Hexagonal Sc4SnN2S from first principles

The starting structure is a calculated one from the Open Quantum Materials Database.

We optimised the atoms and lattice with plane-wave r2SCAN, keeping the symmetry. For comparison we relaxed it with PBEsol and the machine-learned potential PET-MAD-S 1.6.

Computing times, on virtual CPUs of a shared AMD EPYC server
Method | k-points | One run
r2SCAN | 13×13×3 | 47 s on 1 CPU
PBEsol | 13×13×3 | 29 s on 1 CPU
r2SCAN+SOC | 13×13×3 | 2.4 min on 2 CPUs
HSE06 | 11×11×3 | 46 s on 6 CPUs
HSEsol | 11×11×3 | 58 s on 6 CPUs
PET-MAD-S 1.6 | n/a | under 1 s on 1 CPU
One run is the wall time to compute the 8-atom cell from scratch, at fixed geometry with those k-points, plus any analysis of its bands, orbitals and charges, which differs between methods.

The formation energy's elemental references include the S8 molecule. The resistivity is only the part that phonons cause in a perfect, ordered crystal, by the Boltzmann equation with harmonic phonons and no thermal expansion. In tests, half of 74 compounds measured 1.1 to 2 times r2SCAN's value, or 1.2 to 2.1 times PBEsol's, in part from their defects. A quarter measured more, carbides often several times as much, and a few about a third less than was computed. The mean over directions is the inverse of the mean conductivity, and is near a polycrystal's value. The density of states is a broadened average over interpolated bands, and can be 20% or more from the value at the Fermi level itself.

The crystal is hexagonal (P-6m2). Its primitive cell in extended XYZ format, in Å:
8
Lattice="3.3286 0 0 -1.6643 2.8826 0 0 0 13.0576" pbc="T T T"
N 1.664 0.961 3.581
N 1.664 0.961 9.477
S 0 1.922 6.529
Sc 0 0 4.774
Sc 0 0 8.284
Sc 0 1.922 2.404
Sc 0 1.922 10.654
Sn 0 0 0

Property | r2SCAN | PBEsol | PET-MAD-S 1.6
Formation energy (eV/atom) | −1.785 | −1.732 | −1.793
Volume per atom (Å³) | 15.66 | 15.25 | 15.47
Resistivity from phonons at 300 K (mean over directions), in μΩ cm | 24.5 | 19.2 | n/a
Bulk modulus (GPa) | n/a | 131 | 119
Density of states at E_F (states/eV per atom) | 0.34 | 0.34 | n/a
Shear modulus (GPa) | n/a | 93 | 94

It has no band gap in r2SCAN, and the states at the Fermi level are mainly Sc d. It has none in HSE06 or HSEsol either.

At 0 K, r2SCAN finds no imaginary vibration in a supercell of 400 atoms.